Crystal record: Pb3Mn2O6 (R-3c)

The starting structure is that of Ca3Co2O6 (R-3c), with Co replaced by Mn, and Ca replaced by Pb.

Method
VASP relaxed the atoms and the lattice in PBE+U, with PBE PAW potentials (O, Mn_pv, Pb_d), a 520 eV cutoff, Gaussian smearing of 0.05 eV, U = 3.9 eV on Mn d and 3×3×3 k-points along the computed cell's own vectors. r2SCAN was run once at that geometry, with no U, from the same starting spins. The spins are collinear and spin–orbit coupling is left out, so no moment has an orbital part. An atom's moment is the part within a sphere round it, so the atoms' moments needn't add up to the cell's. In a test, such moments on V to Ni lay typically 0.2 to 0.4 μB from measured ordered moments. In a test, a search of spin orders like the one below ended with antiparallel spins for three in four known antiferromagnets, and with parallel ones for seven in eight ferromagnets.

Computing times, on virtual CPUs of a shared Intel Xeon server
Method | k-points | Work | Runs | Total CPU time
PBE+U (VASP) | 3×3×3 | 1 cell of 22 atoms, relaxed | 6 | 57 min
r2SCAN (VASP) | 3×3×3 | 1 cell of 22 atoms, fixed geometry | 1 | 29 min
A total includes any relaxation, mostly from another method's geometry, and further runs for band edges, spin states, other properties or references, whose cells and meshes can differ.

The PBE+U formation energy is against the pure elements, each relaxed by the same method but with no U on Mn. It includes the fitted corrections of Wang et al. (2021) that the Materials Project uses: −0.687 eV for each O and −1.668 eV for each Mn. In a test on known compounds, such values lay typically 0.05 eV per atom from measured enthalpies, and over 0.18 in one case of ten. It doesn't show whether the crystal is stable against other compounds.

Results
Net spin moment of the 22-atom cell: PBE+U gives 4.00 μB, r2SCAN gives 4.00 μB
Formation energy: PBE+U gives −1.601 eV/atom
Volume: PBE+U gives 14.42 Å³ per atom

In PBE+U the state given has antiparallel spins that don't cancel, and a gap at the computed k-points. Its spins started with sizes of 5 μB on Mn. The crystal was first relaxed from a start with parallel spins, and two other patterns of signs were then tried at that geometry. The lower lay 33 meV per atom of Mn below the first state, so it was relaxed in its turn and is the one given. The first had parallel spins, with a net moment of 16.00 μB for this cell. An order that wasn't tried may lie lower. The relaxation kept the symmetry of the atoms and their starting spins. Any distortions of under 0.02 Å were then averaged out.

Structure
The crystal is trigonal (R-3c). Its 22-atom cell in POSCAR format:
Pb3Mn2O6
1.0
4.9821 2.8764 3.6886
-4.9821 2.8764 3.6886
0 -5.7528 3.6886
O Mn Pb
12 4 6
Direct
0.7782 0.4672 0.578
0.578 0.7782 0.4672
0.4672 0.578 0.7782
0.0328 0.7218 0.922
0.922 0.0328 0.7218
0.7218 0.922 0.0328
0.2218 0.5328 0.422
0.422 0.2218 0.5328
0.5328 0.422 0.2218
0.9672 0.2782 0.078
0.2782 0.078 0.9672
0.078 0.9672 0.2782
0 0 0
0.5 0.5 0.5
0.25 0.25 0.25
0.75 0.75 0.75
0.5965 0.25 0.9035
0.25 0.9035 0.5965
0.9035 0.5965 0.25
0.4035 0.75 0.0965
0.0965 0.4035 0.75
0.75 0.0965 0.4035

Spin moments in μB, in the same order of atoms:
PBE+U: 0.06 0.06 0.06 0.06 0.06 0.06 0.06 0.06 0.06 0.06 0.06 0.06 −3.19 −3.19 4.55 4.55 0.02 0.02 0.02 0.02 0.02 0.02
r2SCAN: 0.04 0.04 0.04 0.04 0.04 0.04 0.04 0.04 0.04 0.04 0.04 0.04 −2.87 −2.87 4.42 4.42 0.01 0.01 0.01 0.01 0.01 0.01